Relaxed structures: InGaBAlP4

In InGaBAlP4, every P atom was replaced by As or Sb. Each began in the structure of InGaBAlP4, and the atoms and the lattice relaxed within its symmetry.

InGaBAlP4 (Pm), relaxed in HSE12s (our DFT code):
{"group": "Pm", "cell": {"a": 6.553, "b": 3.755, "c": 6.636, "beta": 110.07}, "sites": [["Al", "1a", 0.5015, 0, 0.4992], ["B", "1a", 0.0036, 0, 0.9963], ["Ga", "1b", 0.4978, 0.5, 0.9974], ["In", "1b", 0.995, 0.5, 0.4962], ["P", "1a", 0.3419, 0, 0.1138], ["P", "1a", 0.8788, 0, 0.6747], ["P", "1b", 0.3905, 0.5, 0.6286], ["P", "1b", 0.8909, 0.5, 0.0938]]}

InGaBAlP4 (Pm), relaxed in BLYP (SIESTA):
{"group": "Pm", "cell": {"a": 6.751, "b": 3.88, "c": 6.811, "beta": 110.27}, "sites": [["Al", "1a", 0.5004, 0, 0.502], ["B", "1a", 0.0048, 0, 0.9937], ["Ga", "1b", 0.4972, 0.5, 0.9971], ["In", "1b", 0.9957, 0.5, 0.4975], ["P", "1a", 0.3429, 0, 0.1157], ["P", "1a", 0.8773, 0, 0.6727], ["P", "1b", 0.3906, 0.5, 0.6274], ["P", "1b", 0.8911, 0.5, 0.0938]]}

InGaBAlAs4 (Pm), relaxed in PBEsol (our DFT code):
{"group": "Pm", "cell": {"a": 6.801, "b": 3.904, "c": 6.891, "beta": 109.87}, "sites": [["Al", "1a", 0.5011, 0, 0.4988], ["As", "1a", 0.3437, 0, 0.1142], ["As", "1a", 0.8787, 0, 0.6736], ["As", "1b", 0.3891, 0.5, 0.6288], ["As", "1b", 0.8906, 0.5, 0.0943], ["B", "1a", 0.0041, 0, 0.9972], ["Ga", "1b", 0.4984, 0.5, 0.9977], ["In", "1b", 0.9941, 0.5, 0.4954]]}

InGaBAlAs4 (Pm), relaxed in HSE12s (our DFT code):
{"group": "Pm", "cell": {"a": 6.823, "b": 3.912, "c": 6.9, "beta": 110.04}, "sites": [["Al", "1a", 0.5011, 0, 0.4998], ["As", "1a", 0.3441, 0, 0.1147], ["As", "1a", 0.8784, 0, 0.6714], ["As", "1b", 0.3894, 0.5, 0.6282], ["As", "1b", 0.89, 0.5, 0.0953], ["B", "1a", 0.0036, 0, 0.9965], ["Ga", "1b", 0.4978, 0.5, 0.9973], ["In", "1b", 0.9956, 0.5, 0.4967]]}

InGaBAlAs4 (Pm), relaxed in HSE06 (our DFT code):
{"group": "Pm", "cell": {"a": 6.831, "b": 3.916, "c": 6.908, "beta": 110.04}, "sites": [["Al", "1a", 0.5011, 0, 0.4998], ["As", "1a", 0.3441, 0, 0.1147], ["As", "1a", 0.8785, 0, 0.6716], ["As", "1b", 0.3894, 0.5, 0.6283], ["As", "1b", 0.8901, 0.5, 0.0951], ["B", "1a", 0.0036, 0, 0.9965], ["Ga", "1b", 0.4978, 0.5, 0.9974], ["In", "1b", 0.9954, 0.5, 0.4965]]}

InGaBAlAs4 (Pm), relaxed in BLYP (SIESTA):
{"group": "Pm", "cell": {"a": 7.066, "b": 4.056, "c": 7.114, "beta": 110.31}, "sites": [["Al", "1a", 0.4998, 0, 0.5024], ["As", "1a", 0.345, 0, 0.1165], ["As", "1a", 0.8768, 0, 0.669], ["As", "1b", 0.3894, 0.5, 0.6271], ["As", "1b", 0.8904, 0.5, 0.0953], ["B", "1a", 0.0045, 0, 0.9941], ["Ga", "1b", 0.4976, 0.5, 0.9977], ["In", "1b", 0.9964, 0.5, 0.4979]]}

InGaBAlSb4 (Pm), relaxed in PBEsol (our DFT code):
{"group": "Pm", "cell": {"a": 7.364, "b": 4.217, "c": 7.448, "beta": 109.77}, "sites": [["Al", "1a", 0.5018, 0, 0.4972], ["B", "1a", 0.0032, 0, 0.9996], ["Ga", "1b", 0.4996, 0.5, 0.999], ["In", "1b", 0.9942, 0.5, 0.4948], ["Sb", "1a", 0.3454, 0, 0.1133], ["Sb", "1a", 0.8802, 0, 0.6699], ["Sb", "1b", 0.3861, 0.5, 0.6295], ["Sb", "1b", 0.8895, 0.5, 0.0968]]}

InGaBAlSb4 (Pm), relaxed in HSE12s (our DFT code):
{"group": "Pm", "cell": {"a": 7.386, "b": 4.233, "c": 7.463, "beta": 109.86}, "sites": [["Al", "1a", 0.5017, 0, 0.4984], ["B", "1a", 0.0028, 0, 0.9984], ["Ga", "1b", 0.4984, 0.5, 0.9979], ["In", "1b", 0.9957, 0.5, 0.4967], ["Sb", "1a", 0.3457, 0, 0.1139], ["Sb", "1a", 0.88, 0, 0.668], ["Sb", "1b", 0.3866, 0.5, 0.6284], ["Sb", "1b", 0.8891, 0.5, 0.0983]]}

InGaBAlSb4 (Pm), relaxed in HSE06 (our DFT code):
{"group": "Pm", "cell": {"a": 7.391, "b": 4.235, "c": 7.469, "beta": 109.87}, "sites": [["Al", "1a", 0.5017, 0, 0.4983], ["B", "1a", 0.0029, 0, 0.9985], ["Ga", "1b", 0.4985, 0.5, 0.998], ["In", "1b", 0.9955, 0.5, 0.4965], ["Sb", "1a", 0.3457, 0, 0.1139], ["Sb", "1a", 0.88, 0, 0.6682], ["Sb", "1b", 0.3865, 0.5, 0.6285], ["Sb", "1b", 0.8891, 0.5, 0.0981]]}

InGaBAlSb4 (Pm), relaxed in BLYP (SIESTA):
{"group": "Pm", "cell": {"a": 7.683, "b": 4.403, "c": 7.723, "beta": 110.24}, "sites": [["Al", "1a", 0.5001, 0, 0.5006], ["B", "1a", 0.0032, 0, 0.9959], ["Ga", "1b", 0.4986, 0.5, 0.9994], ["In", "1b", 0.9971, 0.5, 0.4976], ["Sb", "1a", 0.3461, 0, 0.1153], ["Sb", "1a", 0.8784, 0, 0.6649], ["Sb", "1b", 0.3871, 0.5, 0.6285], ["Sb", "1b", 0.8895, 0.5, 0.0978]]}

InGaBAlAs4 (Pm), held on the lattice of InGaBAlP4, relaxed in r2SCAN (our DFT code):
{"group": "Pm", "cell": {"a": 6.56, "b": 3.767, "c": 6.649, "beta": 110.03}, "sites": [["Al", "1a", 0.5009, 0, 0.4973], ["As", "1a", 0.3476, 0, 0.1152], ["As", "1a", 0.8775, 0, 0.6754], ["As", "1b", 0.3872, 0.5, 0.6278], ["As", "1b", 0.8913, 0.5, 0.0929], ["B", "1a", 0.0059, 0, 0.0012], ["Ga", "1b", 0.5011, 0.5, 0.9984], ["In", "1b", 0.9885, 0.5, 0.492]]}

InGaBAlAs4 (Pm), held on the lattice of InGaBAlP4, relaxed in PBEsol (our DFT code):
{"group": "Pm", "cell": {"a": 6.523, "b": 3.746, "c": 6.626, "beta": 109.86}, "sites": [["Al", "1a", 0.5015, 0, 0.4965], ["As", "1a", 0.3494, 0, 0.1147], ["As", "1a", 0.8779, 0, 0.6804], ["As", "1b", 0.3826, 0.5, 0.6253], ["As", "1b", 0.8938, 0.5, 0.0917], ["B", "1a", 0.0094, 0, 0.005], ["Ga", "1b", 0.5028, 0.5, 0.9964], ["In", "1b", 0.9826, 0.5, 0.49]]}

InGaBAlAs4 (Pm), held on the lattice of InGaBAlP4, relaxed in HSE12s (our DFT code):
{"group": "Pm", "cell": {"a": 6.55, "b": 3.754, "c": 6.639, "beta": 110.1}, "sites": [["Al", "1a", 0.501, 0, 0.4966], ["As", "1a", 0.3458, 0, 0.1146], ["As", "1a", 0.8778, 0, 0.6754], ["As", "1b", 0.3874, 0.5, 0.6277], ["As", "1b", 0.8922, 0.5, 0.0931], ["B", "1a", 0.0052, 0, 0.0014], ["Ga", "1b", 0.5014, 0.5, 0.9989], ["In", "1b", 0.9893, 0.5, 0.4923]]}

InGaBAlAs4 (Pm), held on the lattice of InGaBAlP4, relaxed in HSE06 (our DFT code):
{"group": "Pm", "cell": {"a": 6.558, "b": 3.759, "c": 6.644, "beta": 110.06}, "sites": [["Al", "1a", 0.5011, 0, 0.4966], ["As", "1a", 0.346, 0, 0.1146], ["As", "1a", 0.8777, 0, 0.6758], ["As", "1b", 0.3871, 0.5, 0.6275], ["As", "1b", 0.8922, 0.5, 0.0929], ["B", "1a", 0.0055, 0, 0.0016], ["Ga", "1b", 0.5015, 0.5, 0.9988], ["In", "1b", 0.9889, 0.5, 0.4922]]}

InGaBAlAs4 (Pm), held on the lattice of InGaBAlP4, relaxed in BLYP (SIESTA):
{"group": "Pm", "cell": {"a": 6.751, "b": 3.88, "c": 6.81, "beta": 110.27}, "sites": [["Al", "1a", 0.4999, 0, 0.499], ["As", "1a", 0.3467, 0, 0.1164], ["As", "1a", 0.8762, 0, 0.6716], ["As", "1b", 0.3888, 0.5, 0.6271], ["As", "1b", 0.8913, 0.5, 0.0935], ["B", "1a", 0.0048, 0, 0.9987], ["Ga", "1b", 0.5003, 0.5, 0.9994], ["In", "1b", 0.9919, 0.5, 0.4944]]}
